Relaxed structures: BaMg14Ga

The amount of Sn in BaMg14Ga was varied, by putting it in place of one Mg atom (site 2 of 7) in cells of 64 and 16 atoms. In each cell the atoms and the lattice relaxed.

BaMg14Ga (Amm2), relaxed in r2SCAN (VASP):
{"group": "Amm2", "cell": {"a": 10.337, "b": 6.383, "c": 11.756}, "sites": [["Ba", "2b", 0.5, 0, 0.8073], ["Ga", "2b", 0.5, 0, 0.3619], ["Mg", "2a", 0, 0, 0.3321], ["Mg", "2a", 0, 0, 0.8336], ["Mg", "4c", 0.2296, 0, 0.6599], ["Mg", "4c", 0.2714, 0, 0.1804], ["Mg", "4d", 0, 0.24, 0.0832], ["Mg", "4e", 0.5, 0.2496, 0.0603], ["Mg", "8f", 0.2408, 0.248, 0.4244]]}

Sn substituting for Mg (site 2 of 7) in BaMg14Ga (Amm2), 1.79% Sn, relaxed in r2SCAN (VASP):
{"group": "Fmm2", "cell": {"a": 12.719, "b": 20.727, "c": 23.532}, "sites": [["Ba", "8b", 0.25, 0.25, 0.3465], ["Ba", "8c", 0, 0.2489, 0.0968], ["Ga", "8b", 0.25, 0.25, 0.0681], ["Ga", "8c", 0, 0.2415, 0.8191], ["Mg", "4a", 0, 0, 0.0827], ["Mg", "4a", 0, 0, 0.3346], ["Mg", "4a", 0, 0, 0.5825], ["Mg", "8c", 0, 0.1139, 0.1709], ["Mg", "8c", 0, 0.1153, 0.6686], ["Mg", "8c", 0, 0.1345, 0.9096], ["Mg", "8c", 0, 0.1361, 0.4098], ["Mg", "8d", 0.1201, 0, 0.4586], ["Mg", "8d", 0.121, 0, 0.9574], ["Mg", "8d", 0.129, 0, 0.7067], ["Mg", "8d", 0.1318, 0, 0.2098], ["Mg", "8d", 0.2488, 0, 0.8343], ["Mg", "8d", 0.2498, 0, 0.0836], ["Mg", "16e", 0.1241, 0.1192, 0.7882], ["Mg", "16e", 0.1241, 0.2497, 0.9696], ["Mg", "16e", 0.1243, 0.1195, 0.2886], ["Mg", "16e", 0.1252, 0.25, 0.2205], ["Mg", "16e", 0.1256, 0.1209, 0.538], ["Mg", "16e", 0.1259, 0.1201, 0.0366], ["Mg", "16e", 0.2479, 0.1153, 0.4199], ["Mg", "16e", 0.2498, 0.1355, 0.1601], ["Sn", "4a", 0, 0, 0.8354]]}

Sn substituting for Mg (site 2 of 7) in BaMg14Ga (Amm2), 1.79% Sn, relaxed in LDA (VASP):
{"group": "Fmm2", "cell": {"a": 12.571, "b": 20.371, "c": 23.162}, "sites": [["Ba", "8b", 0.25, 0.25, 0.3452], ["Ba", "8c", 0, 0.2489, 0.0956], ["Ga", "8b", 0.25, 0.25, 0.0697], ["Ga", "8c", 0, 0.2458, 0.8211], ["Mg", "4a", 0, 0, 0.0827], ["Mg", "4a", 0, 0, 0.3345], ["Mg", "4a", 0, 0, 0.5824], ["Mg", "8c", 0, 0.115, 0.171], ["Mg", "8c", 0, 0.1163, 0.6686], ["Mg", "8c", 0, 0.1356, 0.9092], ["Mg", "8c", 0, 0.1372, 0.4091], ["Mg", "8d", 0.1201, 0, 0.4581], ["Mg", "8d", 0.1208, 0, 0.957], ["Mg", "8d", 0.1286, 0, 0.7068], ["Mg", "8d", 0.1321, 0, 0.2096], ["Mg", "8d", 0.2486, 0, 0.8342], ["Mg", "8d", 0.2499, 0, 0.0836], ["Mg", "16e", 0.1239, 0.1199, 0.7888], ["Mg", "16e", 0.1243, 0.2499, 0.2199], ["Mg", "16e", 0.1244, 0.1203, 0.2893], ["Mg", "16e", 0.1251, 0.2498, 0.969], ["Mg", "16e", 0.1256, 0.1215, 0.5385], ["Mg", "16e", 0.1258, 0.1205, 0.0373], ["Mg", "16e", 0.2483, 0.1164, 0.4198], ["Mg", "16e", 0.2499, 0.1366, 0.1594], ["Sn", "4a", 0, 0, 0.8356]]}

Sn substituting for Mg (site 2 of 7) in BaMg14Ga (Amm2), 7.14% Sn, relaxed in r2SCAN (VASP):
16
Lattice="0 0 6.3094 6.0468 0 -3.1547 0 10.1767 0" pbc="T T T"
Mg 5.014 0 -1.64
Mg 5.306 5.088 -1.595
Mg 2.103 0 0
Mg 4.16 2.381 0
Ba 2.325 5.088 0
Mg 4.16 7.796 0
Mg 5.014 0 1.64
Mg 0.913 2.407 1.582
Mg 5.306 5.088 1.595
Mg 0.913 7.769 1.582
Sn 2.097 0 3.155
Mg 3.838 2.734 3.155
Ga 1.56 5.088 3.155
Mg 3.838 7.443 3.155
Mg 0.913 2.407 4.727
Mg 0.913 7.769 4.727

Sn substituting for Mg (site 2 of 7) in BaMg14Ga (Amm2), 7.14% Sn, relaxed in LDA (VASP):
16
Lattice="0 0 6.2244 5.9612 0 -3.1122 0 10.0031 0" pbc="T T T"
Mg 4.939 0 -1.618
Mg 5.23 5.002 -1.566
Mg 2.076 0 0
Mg 4.095 2.358 0
Ba 2.277 5.002 0
Mg 4.095 7.646 0
Mg 4.939 0 1.618
Mg 0.915 2.377 1.557
Mg 5.23 5.002 1.566
Mg 0.915 7.626 1.557
Sn 2.073 0 3.112
Mg 3.749 2.718 3.112
Ga 1.579 5.002 3.112
Mg 3.749 7.285 3.112
Mg 0.915 2.377 4.667
Mg 0.915 7.626 4.667
